Computed properties of CaZn3Au4 (P4/mmm)

This crystal was derived from CaMg3Au4 (P4/mmm) by replacing Mg by Zn.

Method
We optimised the atoms and lattice with plane-wave r2SCAN in our DFT code, keeping the symmetry. For comparison we relaxed it with the hybrid HSE06 (our DFT code), PBEsol (our DFT code) and the machine-learned potential PET-MAD-S 1.6.

Computing times, on virtual CPUs of a shared AMD EPYC server
Method | k-points | One run
r2SCAN (our DFT code) | 8×8×6 | 66 s on 1 CPU
r2SCAN (VASP) | 8×8×6 | not given
PBEsol (our DFT code) | 8×8×6 | 34 s on 1 CPU
r2SCAN+D3(BJ)+SOC (our DFT code) | 8×8×6 | 83 s on 2 CPUs
HSE06 (our DFT code) | 7×7×5 | 39 s on 6 CPUs
HISS+SOC (our DFT code) | 7×7×5 | 1.8 min on 16 CPUs
PET-MAD-S 1.6 | n/a | under 1 s on 1 CPU
One run is the wall time to compute the 8-atom cell from scratch, at fixed geometry with those k-points, plus any analysis of its bands, orbitals and charges, which differs between methods.

A machine-learned potential finds that this structure, once disturbed, distorts and gains at least 37 meV per atom. HSE06 tends to make a metal's bands too wide and its moments too large, so a GGA is often nearer to measurement. The density of states is a broadened average over interpolated bands, and can be 20% or more from the value at the Fermi level itself.

Structure
The crystal is tetragonal (P4/mmm). Its primitive cell in fractional coordinates:
a, b, c = 4.524, 4.524, 6.856 Å; α, β, γ = 90°, 90°, 90°
Zn 0 0 0.5
Zn 0.5 0.5 0
Zn 0.5 0.5 0.5
Ca 0 0 0
Au 0 0.5 0.2797
Au 0 0.5 0.7203
Au 0.5 0 0.2797
Au 0.5 0 0.7203

Stability
At 0 K, PBEsol finds a vibration that is very soft or unstable.

Properties
Property | r2SCAN | HSE06 | PBEsol | PET-MAD-S 1.6
Formation energy (eV/atom) | −0.342 | −0.330 | −0.328 | −0.362
Volume per atom (Å³) | 17.54 | 17.88 | 17.09 | 17.60
Bulk modulus (GPa) | n/a | n/a | 102 | 88
Density of states at E_F (states/eV per atom) | 0.29 | 0.25 | 0.30 | n/a
Highest phonon at Γ (cm⁻¹) | n/a | 234 | 241 | 232

It has no band gap in r2SCAN. It has none in HSE06 or HISS+SOC either.